Relaxed structures: BaAg2Zn2

Films of BaAg2Zn2 with (100) faces were cut to different thicknesses. Each has the bulk's composition, and bare surfaces. Indices refer to the conventional cell of the ordered crystal (I4/mmm). The in-plane lattice was held at the bulk's, and all atoms relaxed.

BaAg2Zn2 (I4/mmm), relaxed in r2SCAN+SOC (our DFT code):
{"group": "I4/mmm", "cell": {"a": 4.786, "c": 10.094}, "sites": [["Ag", "4d", 0, 0.5, 0.25], ["Ba", "2a", 0, 0, 0], ["Zn", "4e", 0, 0, 0.3695]]}

BaAg2Zn2 (I4/mmm), relaxed in WC (SIESTA):
{"group": "I4/mmm", "cell": {"a": 4.733, "c": 10.007}, "sites": [["Ag", "4d", 0, 0.5, 0.25], ["Ba", "2a", 0, 0, 0], ["Zn", "4e", 0, 0, 0.3707]]}

The (100) surface of BaAg2Zn2 (I4/mmm), 4.7 Å film, relaxed in r2SCAN (our DFT code):
10
Lattice="10.1101 0 0 0 4.7854 0 0 0 15.3615" pbc="T T F"
Zn 1.257 2.393 6.467
Ba 5.055 2.393 6.495
Zn 8.853 2.393 6.467
Ag 2.381 0 6.667
Ag 7.729 0 6.667
Ag 2.674 2.393 8.694
Ag 7.436 2.393 8.694
Ba 0 0 8.867
Zn 3.798 0 8.894
Zn 6.312 0 8.894

The (100) surface of BaAg2Zn2 (I4/mmm), 4.7 Å film, relaxed in PBEsol (our DFT code):
10
Lattice="10.0121 0 0 0 4.7164 0 0 0 15.3615" pbc="T T F"
Zn 1.243 2.358 6.447
Zn 8.769 2.358 6.447
Ba 5.006 2.358 6.547
Ag 2.376 0 6.693
Ag 7.636 0 6.693
Ag 2.63 2.358 8.668
Ag 7.382 2.358 8.668
Ba 0 0 8.814
Zn 3.763 0 8.915
Zn 6.249 0 8.915

The (100) surface of BaAg2Zn2 (I4/mmm), 4.7 Å film, relaxed in r2SCAN+SOC (our DFT code):
10
Lattice="10.0991 0 0 0 4.7848 0 0 0 15.3615" pbc="T T F"
Zn 1.256 2.392 6.465
Ba 5.05 2.392 6.491
Zn 8.843 2.392 6.465
Ag 2.378 0 6.67
Ag 7.721 0 6.67
Ag 2.671 2.392 8.691
Ag 7.428 2.392 8.691
Ba 0 0 8.87
Zn 3.794 0 8.897
Zn 6.305 0 8.897

The (100) surface of BaAg2Zn2 (I4/mmm), 4.7 Å film, relaxed in WC (SIESTA):
10
Lattice="10.0023 0 0 0 4.7333 0 0 0 15.3615" pbc="T T F"
Zn 1.264 2.367 6.454
Ba 5.001 2.367 6.548
Zn 8.739 2.367 6.454
Ag 2.392 0 6.615
Ag 7.61 0 6.615
Ag 2.609 2.367 8.746
Ag 7.393 2.367 8.746
Ba 0 0 8.813
Zn 3.737 0 8.908
Zn 6.265 0 8.908

The (100) surface of BaAg2Zn2 (I4/mmm), 7.1 Å film, relaxed in r2SCAN (our DFT code):
15
Lattice="10.1101 0 0 0 4.7854 0 0 0 17.7231" pbc="T T F"
Zn 1.291 2.393 6.504
Ba 5.055 2.393 6.496
Zn 8.819 2.393 6.504
Ag 2.41 0 6.68
Ag 7.7 0 6.68
Ba 0 0 8.862
Zn 3.834 0 8.862
Zn 6.276 0 8.862
Ag 2.636 2.393 8.862
Ag 7.474 2.393 8.862
Ag 2.41 0 11.043
Ag 7.7 0 11.043
Zn 1.291 2.393 11.219
Ba 5.055 2.393 11.227
Zn 8.819 2.393 11.219

The (100) surface of BaAg2Zn2 (I4/mmm), 7.1 Å film, relaxed in PBEsol (our DFT code):
15
Lattice="10.0121 0 0 0 4.7164 0 0 0 17.7231" pbc="T T F"
Zn 1.274 2.358 6.52
Zn 8.738 2.358 6.52
Ba 5.006 2.358 6.552
Ag 2.383 0 6.704
Ag 7.629 0 6.704
Ba 0 0 8.862
Zn 3.797 0 8.862
Zn 6.215 0 8.862
Ag 2.595 2.358 8.862
Ag 7.417 2.358 8.862
Ag 2.383 0 11.019
Ag 7.629 0 11.019
Zn 1.274 2.358 11.203
Ba 5.006 2.358 11.171
Zn 8.738 2.358 11.203

The (100) surface of BaAg2Zn2 (I4/mmm), 7.1 Å film, relaxed in r2SCAN+SOC (our DFT code):
15
Lattice="10.0991 0 0 0 4.7848 0 0 0 17.7231" pbc="T T F"
Zn 1.291 2.392 6.503
Ba 5.05 2.392 6.494
Zn 8.808 2.392 6.503
Ag 2.407 0 6.679
Ag 7.692 0 6.679
Ba 0 0 8.862
Zn 3.828 0 8.862
Zn 6.271 0 8.862
Ag 2.633 2.392 8.862
Ag 7.466 2.392 8.862
Ag 2.407 0 11.044
Ag 7.692 0 11.044
Zn 1.291 2.392 11.221
Ba 5.05 2.392 11.229
Zn 8.808 2.392 11.221

The (100) surface of BaAg2Zn2 (I4/mmm), 7.1 Å film, relaxed in WC (SIESTA):
15
Lattice="10.0023 0 0 0 4.7333 0 0 0 17.7231" pbc="T T F"
Zn 1.286 2.367 6.507
Zn 8.717 2.367 6.507
Ba 5.001 2.367 6.561
Ag 2.398 0 6.656
Ag 7.604 0 6.656
Ba 0 0 8.862
Zn 3.781 0 8.862
Zn 6.221 0 8.862
Ag 2.587 2.367 8.862
Ag 7.415 2.367 8.862
Ag 2.398 0 11.067
Ag 7.604 0 11.067
Zn 1.286 2.367 11.216
Ba 5.001 2.367 11.162
Zn 8.717 2.367 11.216

The (100) surface of BaAg2Zn2 (I4/mmm), 9.4 Å film, relaxed in r2SCAN (our DFT code):
20
Lattice="10.1101 0 0 0 4.7854 0 0 0 20.0846" pbc="T T F"
Zn 1.303 2.393 6.549
Ba 5.055 2.393 6.465
Zn 8.807 2.393 6.549
Ag 2.442 0 6.615
Ag 7.668 0 6.615
Ba 0 0 8.839
Zn 3.807 0 8.84
Zn 6.303 0 8.84
Ag 2.603 2.393 8.941
Ag 7.507 2.393 8.941
Ag 2.452 0 11.143
Ag 7.659 0 11.143
Zn 1.248 2.393 11.245
Ba 5.055 2.393 11.245
Zn 8.862 2.393 11.245
Zn 3.752 0 13.536
Zn 6.358 0 13.536
Ag 2.613 2.393 13.47
Ag 7.497 2.393 13.47
Ba 0 0 13.62

The (100) surface of BaAg2Zn2 (I4/mmm), 9.4 Å film, relaxed in PBEsol (our DFT code):
20
Lattice="10.0121 0 0 0 4.7164 0 0 0 20.0846" pbc="T T F"
Ba 5.006 2.358 6.528
Zn 1.283 2.358 6.563
Zn 8.729 2.358 6.563
Ag 2.432 0 6.692
Ag 7.58 0 6.692
Ba 0 0 8.856
Zn 3.773 0 8.904
Zn 6.239 0 8.904
Ag 2.579 2.358 8.906
Ag 7.433 2.358 8.906
Ag 2.427 0 11.178
Ag 7.585 0 11.178
Zn 1.233 2.358 11.181
Ba 5.006 2.358 11.228
Zn 8.779 2.358 11.181
Ag 2.574 2.358 13.393
Ag 7.438 2.358 13.393
Zn 3.723 0 13.522
Zn 6.289 0 13.522
Ba 0 0 13.557

The (100) surface of BaAg2Zn2 (I4/mmm), 9.4 Å film, relaxed in r2SCAN+SOC (our DFT code):
20
Lattice="10.0991 0 0 0 4.7848 0 0 0 20.0846" pbc="T T F"
Zn 1.302 2.392 6.55
Ba 5.05 2.392 6.464
Zn 8.797 2.392 6.55
Ag 2.438 0 6.615
Ag 7.661 0 6.615
Ba 0 0 8.84
Zn 3.802 0 8.84
Zn 6.298 0 8.84
Ag 2.6 2.392 8.941
Ag 7.499 2.392 8.941
Ag 2.449 0 11.143
Ag 7.65 0 11.143
Zn 1.248 2.392 11.245
Ba 5.05 2.392 11.244
Zn 8.851 2.392 11.245
Zn 3.748 0 13.535
Zn 6.352 0 13.535
Ag 2.611 2.392 13.469
Ag 7.488 2.392 13.469
Ba 0 0 13.62

The (100) surface of BaAg2Zn2 (I4/mmm), 9.4 Å film, relaxed in WC (SIESTA):
20
Lattice="10.0023 0 0 0 4.7333 0 0 0 20.0846" pbc="T T F"
Ba 5.001 2.367 6.541
Ag 2.429 0 6.62
Ag 7.573 0 6.62
Zn 1.292 2.367 6.553
Zn 8.71 2.367 6.553
Ba 0 0 8.866
Zn 3.757 0 8.862
Zn 6.246 0 8.862
Ag 2.564 2.367 8.925
Ag 7.439 2.367 8.925
Ag 2.437 0 11.159
Ag 7.565 0 11.159
Zn 1.244 2.367 11.222
Ba 5.001 2.367 11.218
Zn 8.758 2.367 11.222
Ba 0 0 13.544
Zn 3.709 0 13.532
Zn 6.293 0 13.532
Ag 2.572 2.367 13.465
Ag 7.43 2.367 13.465
